Ba4Pt (Pm-3m)

This crystal was modelled from Ba4Ni (Pm-3m) by replacing Ni by Pt.

The geometry is from r2SCAN (our DFT code, 500 eV cutoff) under symmetry constraints. Values from the hybrid HSE06 (our DFT code), PBEsol (our DFT code) and the machine-learned potential MACE-MPA-0 follow a separate relaxation.

Computing times, on virtual CPUs of a shared AMD EPYC server
Method | k-points | One run
r2SCAN (our DFT code) | 6×6×6 | 49 s on 1 CPU
r2SCAN (GPAW) | 6×6×6 | not given
PBEsol (our DFT code) | 6×6×6 | 35 s on 1 CPU
r2SCAN+rVV10 (VASP) | 6×6×6 | not given
MS-B86bl (VASP) | 6×6×6 | not given
HISS (our DFT code) | 5×5×5 | 37 s on 4 CPUs
HSE06 (our DFT code) | 5×5×5 | 33 s on 4 CPUs
MACE-MPA-0 | n/a | under 1 s on 1 CPU
One run is the wall time to compute the 5-atom cell from scratch, at fixed geometry with those k-points, plus any analysis of its bands, orbitals and charges, which differs between methods.

HSE06 tends to make a metal's bands too wide and its moments too large, so a GGA is often nearer to measurement. The density of states is a broadened average over interpolated bands, and can be 20% or more from the value at the Fermi level itself.

data_Ba4Pt
_symmetry_space_group_name_H-M 'Pm-3m'
_symmetry_Int_Tables_number 221
_cell_length_a 6.375
_cell_length_b 6.375
_cell_length_c 6.375
_cell_angle_alpha 90
_cell_angle_beta 90
_cell_angle_gamma 90
loop_
_atom_site_label
_atom_site_fract_x
_atom_site_fract_y
_atom_site_fract_z
Pt1 0.5 0.5 0.5
Ba1 0 0 0
Ba2 0 0.5 0.5

Formation energy (eV/atom): r2SCAN gives −0.420, HSE06 gives −0.423, PBEsol gives −0.354, MACE-MPA-0 gives −0.367
Volume per atom (Å³): r2SCAN gives 51.83, HSE06 gives 52.78, PBEsol gives 48.40, MACE-MPA-0 gives 53.04
Bulk modulus (GPa): r2SCAN gives 18, HSE06 gives 17, PBEsol gives 20, MACE-MPA-0 gives 18
Density of states at E_F (states/eV per atom): r2SCAN gives 0.75, HSE06 gives 0.75, PBEsol gives 0.76
Shear modulus (GPa): r2SCAN gives 10, HSE06 gives 10, PBEsol gives 11, MACE-MPA-0 gives 9
Debye temperature from elasticity (K): r2SCAN gives 129, HSE06 gives 130, PBEsol gives 135, MACE-MPA-0 gives 123

It has no band gap in r2SCAN. It has none in HISS or HSE06 either. Local-orbital LDA in the program SIESTA disagrees on the volume per atom, giving 44.58 Å³.

At 0 K, PBEsol finds no imaginary vibration at the zone centre.